Computed properties of LaRu2Sb2 (I4/mmm)

The starting structure is a calculated one from the Alexandria database (agm002181005).

Method
The geometry is from r2SCAN (our DFT code, 500 eV cutoff) under symmetry constraints. Values from the hybrid HSE06 (our DFT code) follow a separate relaxation.

Computing times, on virtual CPUs of a shared AMD EPYC server
Method | k-points | One run
r2SCAN (our DFT code) | 8×8×8 | 38 s on 1 CPU
MS-PBEl (VASP) | 8×8×8 | not given
revTPSS (VASP) | 8×8×8 | not given
HSE06 (our DFT code) | 7×7×7 | 39 s on 4 CPUs
HSEsol (our DFT code) | 7×7×7 | 37 s on 4 CPUs
PBEsol+DMFT (w2dynamics) | 8×8×8 | not given
One run is the wall time to compute the 5-atom cell from scratch, at fixed geometry with those k-points, plus any analysis of its bands, orbitals and charges, which differs between methods. DMFT's k-points and times are for primitive cells, which can have fewer atoms, and one run covers its bands and all the iterations of its loop.

The plasma energy is the unscreened one, from the bands' slopes on the Fermi surface, which was sampled on a fine grid of its own, and not on the k-mesh. It is not the plasmon's energy, which is shifted by transitions between bands. Among metals that have been measured, Drude fits to optical data mostly come within 10% of such values for simple and noble metals. They are up to about 40% lower for transition metals and their compounds, and lower still for strongly correlated ones. The mean over directions is a root mean square, and can be far from the value in any one direction: here the values in the basal plane and along c differ by a factor of up to 1.8. The resistivity is only the part that phonons cause in a perfect, ordered crystal, by the Boltzmann equation with harmonic phonons and no thermal expansion. In tests, half of 74 compounds measured 1.1 to 2 times r2SCAN's value, or 1.2 to 2.1 times PBEsol's, in part from their defects. A quarter measured more, carbides often several times as much, and a few about a third less than was computed. The mean over directions is the inverse of the mean conductivity, and is near a polycrystal's value. HSE06 tends to make a metal's bands too wide and its moments too large, so a GGA is often nearer to measurement.

Structure
The crystal is tetragonal (I4/mmm). Its primitive cell in fractional coordinates:
a, b, c = 4.446, 4.446, 6.395 Å; α, β, γ = 110.34°, 110.34°, 90°
Ru 0.75 0.25 0.5
Ru 0.25 0.75 0.5
Sb 0.6331 0.6331 0.2663
Sb 0.3669 0.3669 0.7337
La 0 0 0

Properties
Property | Method and value
Formation energy (eV/atom) | r2SCAN gives −0.598, HSE06 gives −0.723
Volume per atom (Å³) | r2SCAN gives 22.02, HSE06 gives 21.61
Resistivity from phonons at 300 K (mean over directions), in μΩ cm | r2SCAN gives 29.7
Drude plasma energy (mean over directions), in eV | r2SCAN gives 3.60

It has no band gap in r2SCAN. It has none in HSE06 or HSEsol either. Dynamical mean-field theory (PBEsol+DMFT in w2dynamics; U = 4.7 eV and J = 0.62 eV on Ru d; a static U of 2 eV on Sb p; no 4f states) describes the paramagnet at 600 K. Such results depend on U and J, and some true Mott insulators stay metals. The paramagnet is a Fermi liquid. It has a mass enhancement of 1.1 and no large unscreened d moment.

Stability
At 0 K, r2SCAN finds no imaginary vibration in a supercell of 135 atoms.